Relaxed structures: VNbSiN

In VNbSiN at 1.5 GPa, every Nb atom was replaced by Ti, Mo or Ta. Each began in the structure of VNbSiN, and the atoms and the lattice relaxed at 1.5 GPa within its symmetry.

VNbSiN (R3m), at 1.5 GPa, relaxed in PBEsol (VASP):
{"group": "R3m", "cell": {"a": 2.975, "c": 19.206}, "sites": [["N", "3a", 0, 0, 0.4922], ["Nb", "3a", 0, 0, 0.2263], ["Si", "3a", 0, 0, 0.0053], ["V", "3a", 0, 0, 0.7762]]}

VNbSiN (R3m), at 1.5 GPa, relaxed in SCAN (VASP):
{"group": "R3m", "cell": {"a": 2.976, "c": 19.504}, "sites": [["N", "3a", 0, 0, 0.4909], ["Nb", "3a", 0, 0, 0.2278], ["Si", "3a", 0, 0, 0.0059], ["V", "3a", 0, 0, 0.7753]]}

VNbSiN (R3m), at 1.5 GPa, relaxed in PBE (SIESTA):
{"group": "R3m", "cell": {"a": 3.009, "c": 19.439}, "sites": [["N", "3a", 0, 0, 0.4922], ["Nb", "3a", 0, 0, 0.2268], ["Si", "3a", 0, 0, 0.005], ["V", "3a", 0, 0, 0.776]]}

VTiSiN (R3m), at 1.5 GPa, relaxed in PBEsol (VASP):
{"group": "R3m", "cell": {"a": 2.916, "c": 18.937}, "sites": [["N", "3a", 0, 0, 0.5025], ["Si", "3a", 0, 0, 0.9972], ["Ti", "3a", 0, 0, 0.7757], ["V", "3a", 0, 0, 0.2246]]}

VTiSiN (R3m), at 1.5 GPa, relaxed in PBE (SIESTA):
{"group": "R3m", "cell": {"a": 2.949, "c": 19.205}, "sites": [["N", "3a", 0, 0, 0.4977], ["Si", "3a", 0, 0, 0.0027], ["Ti", "3a", 0, 0, 0.2245], ["V", "3a", 0, 0, 0.7751]]}

VMoSiN (R3m), at 1.5 GPa, relaxed in PBEsol (VASP):
{"group": "R3m", "cell": {"a": 2.8, "c": 20.167}, "sites": [["Mo", "3a", 0, 0, 0.2295], ["N", "3a", 0, 0, 0.496], ["Si", "3a", 0, 0, 0.0038], ["V", "3a", 0, 0, 0.7706]]}

VMoSiN (R3m), at 1.5 GPa, relaxed in PBE (SIESTA):
{"group": "R3m", "cell": {"a": 2.834, "c": 20.393}, "sites": [["Mo", "3a", 0, 0, 0.2297], ["N", "3a", 0, 0, 0.496], ["Si", "3a", 0, 0, 0.0037], ["V", "3a", 0, 0, 0.7705]]}

VTaSiN (R3m), at 1.5 GPa, relaxed in PBEsol (VASP):
{"group": "R3m", "cell": {"a": 2.961, "c": 19.326}, "sites": [["N", "3a", 0, 0, 0.4925], ["Si", "3a", 0, 0, 0.0048], ["Ta", "3a", 0, 0, 0.2268], ["V", "3a", 0, 0, 0.7759]]}

VTaSiN (R3m), at 1.5 GPa, relaxed in SCAN (VASP):
{"group": "R3m", "cell": {"a": 2.932, "c": 19.67}, "sites": [["N", "3a", 0, 0, 0.4929], ["Si", "3a", 0, 0, 0.0047], ["Ta", "3a", 0, 0, 0.228], ["V", "3a", 0, 0, 0.7744]]}

VTaSiN (R3m), at 1.5 GPa, relaxed in PBE (SIESTA):
{"group": "R3m", "cell": {"a": 2.992, "c": 19.579}, "sites": [["N", "3a", 0, 0, 0.4928], ["Si", "3a", 0, 0, 0.0044], ["Ta", "3a", 0, 0, 0.2272], ["V", "3a", 0, 0, 0.7756]]}
